SrLi2Se2 (C2/c)

SrLi2Se2 was derived from SrAg2Te2 (P-3m1) by relaxing it anew from a structure of space group C2/c, then replacing Te by Se, then replacing Ag by Li.

Our DFT code relaxed the cell in PBEsol, with our DFT code's soft PAW datasets, plane waves to 420 eV, Gaussian smearing of 0.02 eV. That geometry also served for the hybrid HSE06 (our DFT code). A copy was also relaxed with the machine-learned potential PET-OMat-S.

Computing times, on virtual CPUs of a shared AMD EPYC server
Method | k-points | One run
PBEsol (our DFT code) | 7×7×5 | 87 s on 1 CPU
r2SCAN (VASP) | 7×7×5 | not given
DD-r2SCANH (VASP) | 4×4×3 | not given
HSE06 (our DFT code) | 4×4×3 | 69 s on 2 CPUs
PET-OMat-S | n/a | under 1 s on 1 CPU
One run is the wall time to compute the 10-atom cell from scratch, at fixed geometry with those k-points, plus any analysis of its bands, orbitals and charges, which differs between methods. One run of DD-r2SCANH (VASP) leaves out the run for its permittivity. Semilocal runs correct the energies, forces and stresses of HSE06 (our DFT code) for a coarse k-mesh, and a single run's time leaves them out.

A machine-learned potential finds that this structure, once disturbed, distorts and gains at least 37 meV per atom. The HSE06 k-mesh is coarse, which can put its gap about 0.05 eV off.

The crystal is monoclinic (C2/c). Its primitive cell in extended XYZ format, in Å:
10
Lattice="2.2603 -8.1038 -0.0282 2.2603 8.1038 -0.0282 -0.4717 0 6.5591" pbc="T T T"
Sr 1.907 -3.138 4.891
Sr 2.142 3.138 1.612
Li 0.659 0.966 3.941
Li 3.39 -0.966 2.562
Li 3.154 0.966 5.841
Li 0.895 -0.966 0.661
Se 1.907 2.882 4.891
Se 2.142 -2.882 1.612
Se 1.907 7.033 4.891
Se 2.142 -7.033 1.612

Property | Method and value
Band gap (eV) | PBEsol gives 2.60, HSE06 gives 3.67
Formation energy (eV/atom) | PBEsol gives −1.470, PET-OMat-S gives −1.484
Volume per atom (Å³) | PBEsol gives 24.01, PET-OMat-S gives 25.09
Bulk modulus (GPa) | PET-OMat-S gives 32
Harmonic-mean electron mass (m_e) | PBEsol gives 0.249
Harmonic-mean hole mass (m_e) | PBEsol gives 0.53, HSE06 gives 0.56

In PBEsol the gap is direct; the valence edge is mainly Se p.

At 0 K, PBEsol finds it unstable, with imaginary vibration at the zone centre (down to 96i cm⁻¹).